Relaxed structures: Ta5VSn2

In Ta5VSn2, one V atom in 4 was replaced by Nb or Hf. All runs used one cell of 32 atoms, in which the atoms and the lattice relaxed.

Ta5VSn2 (P-4m2), relaxed in r2SCAN+SOC:
{"group": "P-4m2", "cell": {"a": 5.268, "c": 5.192}, "sites": [["Sn", "2g", 0, 0.5, 0.7418], ["Ta", "1a", 0, 0, 0], ["Ta", "4k", 0.2514, 0.5, 0.245], ["V", "1d", 0, 0, 0.5]]}

Ta5VSn2 (P-4m2), relaxed in HSE06:
{"group": "P-4m2", "cell": {"a": 5.267, "c": 5.19}, "sites": [["Sn", "2g", 0, 0.5, 0.7436], ["Ta", "1a", 0, 0, 0], ["Ta", "4k", 0.2519, 0.5, 0.2462], ["V", "1d", 0, 0, 0.5]]}

Ta5VSn2 (P-4m2), relaxed in HSE12s:
{"group": "P-4m2", "cell": {"a": 5.268, "c": 5.189}, "sites": [["Sn", "2g", 0, 0.5, 0.7451], ["Ta", "1a", 0, 0, 0], ["Ta", "4k", 0.2525, 0.5, 0.2468], ["V", "1d", 0, 0, 0.5]]}

Nb substituting for V in Ta5VSn2 (P-4m2), 1 in 4, relaxed in r2SCAN:
{"group": "I-4m2", "cell": {"a": 10.555, "c": 10.429}, "sites": [["Nb", "2a", 0, 0, 0], ["Sn", "8i", 0, 0.2508, 0.379], ["Sn", "8i", 0, 0.253, 0.8779], ["Ta", "2c", 0, 0.5, 0.25], ["Ta", "2d", 0, 0.5, 0.75], ["Ta", "4e", 0, 0, 0.2544], ["Ta", "16j", 0.1256, 0.2496, 0.6269], ["Ta", "16j", 0.1258, 0.2507, 0.1274], ["V", "2b", 0, 0, 0.5], ["V", "4f", 0, 0.5, 0.0004]]}

Nb substituting for V in Ta5VSn2 (P-4m2), 1 in 4, relaxed in PBEsol:
{"group": "I-4m2", "cell": {"a": 10.489, "c": 10.362}, "sites": [["Nb", "2a", 0, 0, 0], ["Sn", "8i", 0, 0.2509, 0.3794], ["Sn", "8i", 0, 0.253, 0.8782], ["Ta", "2c", 0, 0.5, 0.25], ["Ta", "2d", 0, 0.5, 0.75], ["Ta", "4e", 0, 0, 0.2547], ["Ta", "16j", 0.1256, 0.2496, 0.6271], ["Ta", "16j", 0.1257, 0.2506, 0.1275], ["V", "2b", 0, 0, 0.5], ["V", "4f", 0, 0.5, 0.0005]]}

Nb substituting for V in Ta5VSn2 (P-4m2), 1 in 4, relaxed in r2SCAN+SOC:
{"group": "I-4m2", "cell": {"a": 10.563, "c": 10.406}, "sites": [["Nb", "2a", 0, 0, 0], ["Sn", "8i", 0, 0.2509, 0.3789], ["Sn", "8i", 0, 0.253, 0.8778], ["Ta", "2c", 0, 0.5, 0.25], ["Ta", "2d", 0, 0.5, 0.75], ["Ta", "4e", 0, 0, 0.2545], ["Ta", "16j", 0.1258, 0.2495, 0.6268], ["Ta", "16j", 0.126, 0.2506, 0.1273], ["V", "2b", 0, 0, 0.5], ["V", "4f", 0, 0.5, 0.0005]]}

Nb substituting for V in Ta5VSn2 (P-4m2), 1 in 4, relaxed in HSE06:
{"group": "I-4m2", "cell": {"a": 10.558, "c": 10.403}, "sites": [["Nb", "2a", 0, 0, 0], ["Sn", "8i", 0, 0.2508, 0.3781], ["Sn", "8i", 0, 0.2528, 0.8772], ["Ta", "2c", 0, 0.5, 0.25], ["Ta", "2d", 0, 0.5, 0.75], ["Ta", "4e", 0, 0, 0.2544], ["Ta", "16j", 0.1259, 0.2495, 0.6264], ["Ta", "16j", 0.1261, 0.2509, 0.1268], ["V", "2b", 0, 0, 0.5], ["V", "4f", 0, 0.5, 0.0003]]}

Nb substituting for V in Ta5VSn2 (P-4m2), 1 in 4, relaxed in HSE12s:
{"group": "I-4m2", "cell": {"a": 10.556, "c": 10.405}, "sites": [["Nb", "2a", 0, 0, 0], ["Sn", "8i", 0, 0.2506, 0.3774], ["Sn", "8i", 0, 0.2525, 0.8767], ["Ta", "2c", 0, 0.5, 0.25], ["Ta", "2d", 0, 0.5, 0.75], ["Ta", "4e", 0, 0, 0.254], ["Ta", "16j", 0.1261, 0.2494, 0.6261], ["Ta", "16j", 0.1261, 0.2509, 0.1266], ["V", "2b", 0, 0, 0.5], ["V", "4f", 0, 0.5, 0.0005]]}

Hf substituting for V in Ta5VSn2 (P-4m2), 1 in 4, relaxed in r2SCAN:
{"group": "I-4m2", "cell": {"a": 10.57, "c": 10.463}, "sites": [["Hf", "2a", 0, 0, 0], ["Sn", "8i", 0, 0.2524, 0.38], ["Sn", "8i", 0, 0.2546, 0.8779], ["Ta", "2c", 0, 0.5, 0.25], ["Ta", "2d", 0, 0.5, 0.75], ["Ta", "4e", 0, 0, 0.2623], ["Ta", "16j", 0.1255, 0.2494, 0.6269], ["Ta", "16j", 0.1256, 0.2513, 0.1291], ["V", "2b", 0, 0, 0.5], ["V", "4f", 0, 0.5, 0.0003]]}

Hf substituting for V in Ta5VSn2 (P-4m2), 1 in 4, relaxed in PBEsol:
{"group": "I-4m2", "cell": {"a": 10.505, "c": 10.392}, "sites": [["Hf", "2a", 0, 0, 0], ["Sn", "8i", 0, 0.2524, 0.3802], ["Sn", "8i", 0, 0.2548, 0.8782], ["Ta", "2c", 0, 0.5, 0.25], ["Ta", "2d", 0, 0.5, 0.75], ["Ta", "4e", 0, 0, 0.2622], ["Ta", "16j", 0.1254, 0.2495, 0.6272], ["Ta", "16j", 0.1256, 0.251, 0.1289], ["V", "2b", 0, 0, 0.5], ["V", "4f", 0, 0.5, 0.0003]]}

Hf substituting for V in Ta5VSn2 (P-4m2), 1 in 4, relaxed in r2SCAN+SOC:
{"group": "I-4m2", "cell": {"a": 10.576, "c": 10.442}, "sites": [["Hf", "2a", 0, 0, 0], ["Sn", "8i", 0, 0.2526, 0.3799], ["Sn", "8i", 0, 0.2545, 0.8778], ["Ta", "2c", 0, 0.5, 0.25], ["Ta", "2d", 0, 0.5, 0.75], ["Ta", "4e", 0, 0, 0.2625], ["Ta", "16j", 0.1256, 0.2494, 0.6268], ["Ta", "16j", 0.1258, 0.2512, 0.1289], ["V", "2b", 0, 0, 0.5], ["V", "4f", 0, 0.5, 0.0003]]}

Hf substituting for V in Ta5VSn2 (P-4m2), 1 in 4, relaxed in HSE06:
{"group": "I-4m2", "cell": {"a": 10.569, "c": 10.455}, "sites": [["Hf", "2a", 0, 0, 0], ["Sn", "8i", 0, 0.2528, 0.3796], ["Sn", "8i", 0, 0.2549, 0.8774], ["Ta", "2c", 0, 0.5, 0.25], ["Ta", "2d", 0, 0.5, 0.75], ["Ta", "4e", 0, 0, 0.2639], ["Ta", "16j", 0.1256, 0.249, 0.6262], ["Ta", "16j", 0.1257, 0.252, 0.1294], ["V", "2b", 0, 0, 0.5], ["V", "4f", 0, 0.5, 0.0003]]}

Hf substituting for V in Ta5VSn2 (P-4m2), 1 in 4, relaxed in HSE12s:
{"group": "I-4m2", "cell": {"a": 10.567, "c": 10.456}, "sites": [["Hf", "2a", 0, 0, 0], ["Sn", "8i", 0, 0.2523, 0.3788], ["Sn", "8i", 0, 0.2545, 0.8767], ["Ta", "2c", 0, 0.5, 0.25], ["Ta", "2d", 0, 0.5, 0.75], ["Ta", "4e", 0, 0, 0.2627], ["Ta", "16j", 0.1257, 0.2521, 0.1291], ["Ta", "16j", 0.1258, 0.2489, 0.6259], ["V", "2b", 0, 0, 0.5], ["V", "4f", 0, 0.5, 0.0005]]}
